Relaxed structures: Al5GaAs4Sb2

Biaxial strain was applied to Al5GaAs4Sb2 in the (100) plane. Positive strain is tensile. Indices refer to the conventional cell of the ordered crystal (P1). The atoms and the rest of the lattice relaxed, so that the only stress is the imposed one.

Al5GaAs4Sb2 (P1), -2% biaxial strain in the (100) plane, relaxed in PBE (VASP):
12
Lattice="2.3572 -6.6756 0.0006 -7.0797 0.0004 -0.0007 -3.5355 -0.0027 -6.3344" pbc="T T T"
Sb -5.915 -0.823 -6.331
As -4.728 -4.166 -4.202
As -2.359 -0.836 -4.204
Al -4.767 -6.639 -4.107
Al -2.408 -3.309 -4.108
Ga -1.219 -6.649 -2.218
Al -5.95 -3.303 -2.23
As -1.19 -4.163 -2.133
As -5.911 -0.83 -2.134
Sb -4.749 -4.153 -0.002
Al -2.232 -3.435 -0.002
Al -6.943 -0.09 -0.001

Al5GaAs4Sb2 (P1), -1% biaxial strain in the (100) plane, relaxed in PBE (VASP):
12
Lattice="2.3813 -6.7437 0.0006 -7.1519 0.0004 -0.0006 -3.5715 -0.0028 -6.2932" pbc="T T T"
Sb -5.968 -0.837 -6.288
As -4.771 -4.213 -4.173
As -2.378 -0.848 -4.177
Al -4.822 -6.703 -4.08
Al -2.438 -3.338 -4.081
Ga -1.237 -6.713 -2.203
Al -6.016 -3.333 -2.216
As -1.196 -4.209 -2.121
As -5.966 -0.842 -2.122
Sb -4.789 -4.201 -0.002
Al -2.262 -3.464 -0.002
Al -7.023 -0.086 -0.002

Al5GaAs4Sb2 (P1), +1% biaxial strain in the (100) plane, relaxed in PBE (VASP):
12
Lattice="2.4294 -6.8799 0.0004 -7.2964 0.0004 -0.0003 -3.6435 -0.003 -6.2212" pbc="T T T"
Sb -6.075 -0.864 -6.213
As -4.857 -4.305 -4.122
As -2.417 -0.872 -4.13
Al -4.93 -6.831 -4.033
Al -2.496 -3.399 -4.036
Ga -1.27 -6.843 -2.177
Al -6.147 -3.394 -2.19
As -1.211 -4.299 -2.099
As -6.078 -0.867 -2.1
Sb -4.871 -4.296 -0.002
Al -2.32 -3.525 -0.002
Al -7.179 -0.078 -0.003

Al5GaAs4Sb2 (P1), +2% biaxial strain in the (100) plane, relaxed in PBE (VASP):
12
Lattice="2.4534 -6.948 0.0002 -7.3686 0.0004 -0.0002 -3.6794 -0.0031 -6.1905" pbc="T T T"
Sb -6.129 -0.876 -6.181
As -4.902 -4.35 -4.101
As -2.438 -0.883 -4.11
Al -4.983 -6.896 -4.013
Al -2.524 -3.43 -4.016
Ga -1.285 -6.909 -2.166
Al -6.211 -3.425 -2.178
As -1.22 -4.343 -2.089
As -6.135 -0.878 -2.091
Sb -4.913 -4.343 -0.003
Al -2.348 -3.556 -0.001
Al -7.256 -0.075 -0.004

Al5GaAs4Sb2 (P1), +2% biaxial strain in the (100) plane, other dimensions held, relaxed in PBE (VASP):
12
Lattice="2.4534 -6.948 0.0005 -7.3686 0.0004 -0.0005 -3.6797 -0.003 -6.2555" pbc="T T T"
Sb -6.132 -0.874 -6.247
As -2.441 -0.88 -4.154
Al -4.979 -6.899 -4.056
As -4.905 -4.347 -4.145
Al -2.52 -3.433 -4.059
Ga -1.282 -6.911 -2.188
Al -6.207 -3.428 -2.2
As -1.223 -4.34 -2.11
As -6.14 -0.876 -2.112
Sb -4.916 -4.341 -0.003
Al -2.346 -3.557 -0.001
Al -7.253 -0.077 -0.004
